Relaxed structures: Cd3ZnS3Se

One point defect at a time was put into Cd3ZnS3Se: S vacancy (site 2 of 2); S-on-Se antisite; O interstitial. The perfect cell has 32 atoms. Its lattice was held, and the atoms relaxed.

A neutral S vacancy (site 2 of 2) in Cd3ZnS3Se (Ima2), 32-atom cell, relaxed in PBEsol:
31
Lattice="-4.0625 0.027 7.0555 -4.0799 6.676 -2.3747 -8.178 -6.6637 -4.6833" pbc="T T T"
Cd -10.098 0.027 -3.52
Cd -8.23 -3.227 -2.379
Se -12.204 -0.978 -2.349
S -8.016 -0.657 -2.298
Cd -6.002 3.063 -1.535
S -5.967 5.68 -1.293
S -10.317 -4.171 -1.25
S -6.1 -4.111 -1.227
Cd -10.098 3.334 -1.152
Zn -8.259 0.092 -0.081
S -8.081 2.421 0.013
Cd -12.156 0.041 0.055
Cd -3.965 -0.032 0.07
S -4.061 2.484 0.081
Cd -10.243 -3.214 1.116
Se -14.372 -0.809 1.1
Se -6.239 -0.772 1.085
Cd -6.157 6.577 1.104
S -10.057 -0.643 1.247
Zn -4.088 3.227 2.309
S -12.198 -4.302 2.365
S -8.18 -4.097 2.385
S -8.137 5.695 2.477
Cd -8.373 3.079 2.584
S -6.003 2.497 3.454
Cd -5.973 -0.018 3.557
Cd -10.08 0.744 3.565
Zn -8.692 -3.154 4.379
Se -8.19 -0.859 4.659
Cd -6.068 3.241 5.866
Zn -4.124 -0.01 6.997

A neutral S-on-Se antisite in Cd3ZnS3Se (Ima2), 32-atom cell, relaxed in PBEsol:
32
Lattice="-4.0625 0.027 7.0555 -4.0799 6.676 -2.3747 -8.178 -6.6637 -4.6833" pbc="T T T"
Cd -10.139 0.058 -3.505
Cd -8.168 -3.335 -2.367
Se -12.253 -0.953 -2.377
S -8.147 -0.798 -2.226
S -10.312 -4.111 -1.247
S -6.025 -4.103 -1.235
Cd -6.126 3.338 -1.209
Cd -10.183 3.36 -1.202
Zn -8.144 0.013 -0.015
Cd -4.096 0.02 0.033
Cd -12.164 0.072 0.012
S -8.158 2.376 -0.032
S -4.095 2.535 0.087
Se -14.388 -0.769 1.09
S -10.061 -0.785 1.097
S -6.231 -0.791 1.09
S -1.957 -0.802 1.091
Cd -10.201 -3.321 1.164
S -12.237 -4.278 2.343
Zn -12.23 3.289 2.318
Zn -4.072 3.262 2.317
Cd -8.153 3.351 2.311
S -8.149 -4.089 2.454
S -6.015 2.548 3.422
S -10.294 2.573 3.435
Cd -6.07 0.033 3.462
Cd -2.078 0.033 3.478
Cd -10.239 0.053 3.476
Se -8.153 -0.94 4.681
S -4.084 -0.788 4.786
Cd -6.101 3.283 5.847
Zn -4.14 0.038 6.988

A neutral O interstitial in Cd3ZnS3Se (Ima2), 32-atom cell, relaxed in PBEsol:
33
Lattice="-4.0625 0.027 7.0555 -4.0799 6.676 -2.3747 -8.178 -6.6637 -4.6833" pbc="T T T"
S -10.122 2.454 -3.685
Cd -10.157 -0.058 -3.55
Cd -8.181 -3.365 -2.38
Se -12.3 -0.963 -2.412
S -8.152 -0.848 -2.27
S -10.349 -4.064 -1.279
Cd -6.051 3.592 -1.329
Cd -10.215 2.954 -1.237
Zn -8.096 -0.393 0.005
Cd -12.202 -0.035 0.003
Cd -4.147 0.078 -0.026
S -4.157 2.574 0.031
S -8.037 2.786 0.01
S -12.287 2.477 0.083
O -7.387 1.351 0.344
S -1.942 -0.597 1.04
Cd -10.201 -3.338 1.141
Se -14.431 -0.817 1.052
S -10.09 -0.82 1.106
Se -6.079 -1.136 1.175
Zn -12.285 -6.498 2.309
S -12.249 -4.192 2.316
Zn -12.236 3.247 2.303
Zn -4.127 3.259 2.273
Cd -8.207 3.582 2.402
S -10.294 2.577 3.425
S -6.081 2.575 3.372
Cd -10.222 0.052 3.486
Cd -6.134 0.078 3.451
Cd -2.097 0.087 3.457
Se -8.166 -0.983 4.67
S -4.105 -0.603 4.808
Cd -6.142 3.24 5.805
